Relaxed structures: La2Ir4CuGa3

One point defect at a time was put into La2Ir4CuGa3: Ga vacancy (4-fold site); Ir vacancy (site 1 of 3); Cu interstitial. The perfect cell has 30 atoms. Its lattice was held, and the atoms relaxed.

A neutral Ga vacancy (4-fold site) in La2Ir4CuGa3 (P-4m2), 30-atom cell, relaxed in r2SCAN:
{"group": "C222", "cell": {"a": 6.001, "b": 18.003, "c": 10.327}, "sites": [["Cu", "2c", 0, 0.5, 0.5], ["Cu", "4h", 0, 0.1647, 0.5], ["Ga", "4h", 0, 0.333, 0.5], ["Ga", "4k", 0.25, 0.25, 0.8725], ["Ga", "8l", 0.2488, 0.4163, 0.1248], ["Ir", "2a", 0, 0, 0], ["Ir", "2b", 0, 0.5, 0], ["Ir", "4g", 0, 0.1672, 0], ["Ir", "4g", 0, 0.3326, 0], ["Ir", "4k", 0.25, 0.25, 0.6323], ["Ir", "8l", 0.2445, 0.4156, 0.3639], ["La", "4k", 0.25, 0.25, 0.2515], ["La", "8l", 0.2483, 0.0808, 0.7407]]}

A neutral Ga vacancy (4-fold site) in La2Ir4CuGa3 (P-4m2), 30-atom cell, relaxed in PBEsol:
{"group": "C222", "cell": {"a": 5.923, "b": 17.768, "c": 10.375}, "sites": [["Cu", "2c", 0, 0.5, 0.5], ["Cu", "4h", 0, 0.1655, 0.5], ["Ga", "4h", 0, 0.3343, 0.5], ["Ga", "4k", 0.25, 0.25, 0.8709], ["Ga", "8l", 0.249, 0.4164, 0.1284], ["Ir", "2a", 0, 0, 0], ["Ir", "2b", 0, 0.5, 0], ["Ir", "4g", 0, 0.1669, 0], ["Ir", "4g", 0, 0.3331, 0], ["Ir", "4k", 0.25, 0.25, 0.6334], ["Ir", "8l", 0.2488, 0.0825, 0.3653], ["La", "4k", 0.25, 0.25, 0.2533], ["La", "8l", 0.2491, 0.081, 0.7405]]}

A neutral Ir vacancy (site 1 of 3) in La2Ir4CuGa3 (P-4m2), 30-atom cell, relaxed in r2SCAN:
{"group": "C222", "cell": {"a": 6.001, "b": 18.003, "c": 10.327}, "sites": [["Cu", "2c", 0, 0.5, 0.5], ["Cu", "4h", 0, 0.1611, 0.5], ["Ga", "2d", 0, 0, 0.5], ["Ga", "4h", 0, 0.3391, 0.5], ["Ga", "4k", 0.25, 0.25, 0.8667], ["Ga", "8l", 0.2357, 0.0829, 0.1131], ["Ir", "2b", 0, 0.5, 0], ["Ir", "4g", 0, 0.172, 0], ["Ir", "4g", 0, 0.3327, 0], ["Ir", "4k", 0.25, 0.25, 0.6262], ["Ir", "8l", 0.2467, 0.0799, 0.356], ["La", "4k", 0.25, 0.25, 0.2577], ["La", "8l", 0.2407, 0.4162, 0.7525]]}

A neutral Ir vacancy (site 1 of 3) in La2Ir4CuGa3 (P-4m2), 30-atom cell, relaxed in PBEsol:
{"group": "C222", "cell": {"a": 5.923, "b": 17.768, "c": 10.375}, "sites": [["Cu", "2c", 0, 0.5, 0.5], ["Cu", "4h", 0, 0.1603, 0.5], ["Ga", "2d", 0, 0, 0.5], ["Ga", "4h", 0, 0.3402, 0.5], ["Ga", "4k", 0.25, 0.25, 0.8633], ["Ga", "8l", 0.2304, 0.0819, 0.1129], ["Ir", "2b", 0, 0.5, 0], ["Ir", "4g", 0, 0.1735, 0], ["Ir", "4g", 0, 0.3333, 0], ["Ir", "4k", 0.25, 0.25, 0.6257], ["Ir", "8l", 0.2456, 0.0796, 0.3536], ["La", "4k", 0.25, 0.25, 0.2592], ["La", "8l", 0.2378, 0.416, 0.7517]]}

A neutral Cu interstitial in La2Ir4CuGa3 (P-4m2), 30-atom cell, relaxed in r2SCAN:
31
Lattice="-4.2433 4.2433 0 -4.2433 -8.4866 0 0 0 10.3272" pbc="T T T"
Ir -6.447 -2.137 0.024
Ir -2.047 -2.107 0.024
Ir -2.126 2.122 0.037
Ir -4.272 -4.271 0.059
Ir -4.223 0.028 0.059
Ga -6.405 -4.26 1.333
Ga -2.126 -4.243 1.282
Ga -2.089 0.017 1.332
La -4.247 -2.122 2.502
La -4.275 -6.347 2.63
La -4.22 2.104 2.63
Ir -2.126 -4.243 3.742
Ir -6.368 -4.222 3.809
Ir -2.126 -0.021 3.809
Cu -2.196 -2.165 5.108
Cu -6.298 -2.078 5.107
Cu -2.126 2.121 5.145
Ga -4.225 -4.177 5.16
Ga -4.27 -0.066 5.16
Ga -0.004 0 5.196
Ir -4.176 -6.312 6.481
Ir -4.319 2.069 6.481
Ir -4.247 -2.121 6.648
Cu -2.126 2.122 7.603
La -2.126 -4.243 7.826
La -6.379 -3.784 7.776
La -2.115 -0.459 7.777
Ga -4.334 -6.333 9.027
Ga -4.161 2.089 9.027
Ga -4.247 -2.122 9.203
Ir -0.004 0 10.317

A neutral Cu interstitial in La2Ir4CuGa3 (P-4m2), 30-atom cell, relaxed in PBEsol:
31
Lattice="-4.1879 4.1879 0 -4.1879 -8.3757 0 0 0 10.3752" pbc="T T T"
Ir -6.377 -2.104 0.024
Ir -2.006 -2.085 0.024
Ir -2.098 2.094 0.03
Ir -4.217 -4.224 0.067
Ir -4.167 0.035 0.067
Ga -2.098 -4.188 1.318
Ga -6.332 -4.204 1.353
Ga -2.052 0.016 1.352
La -4.192 -2.094 2.503
La -4.217 -6.258 2.664
La -4.167 2.07 2.663
Ir -6.3 -4.173 3.808
Ir -2.098 -4.187 3.76
Ir -2.084 -0.015 3.807
Cu -6.185 -2.062 5.133
Cu -2.198 -2.125 5.133
Ga -4.183 -4.096 5.176
Ga -4.2 -0.092 5.176
Ga -0.004 0 5.237
Cu -2.098 2.094 5.175
Ir -4.098 -6.207 6.507
Ir -4.285 2.019 6.508
Ir -4.192 -2.094 6.719
Cu -2.098 2.094 7.621
La -6.298 -3.736 7.819
La -2.086 -0.452 7.82
La -2.098 -4.188 7.853
Ga -4.28 -6.243 9.033
Ga -4.103 2.055 9.033
Ga -4.192 -2.094 9.246
Ir -0.004 0 10.344
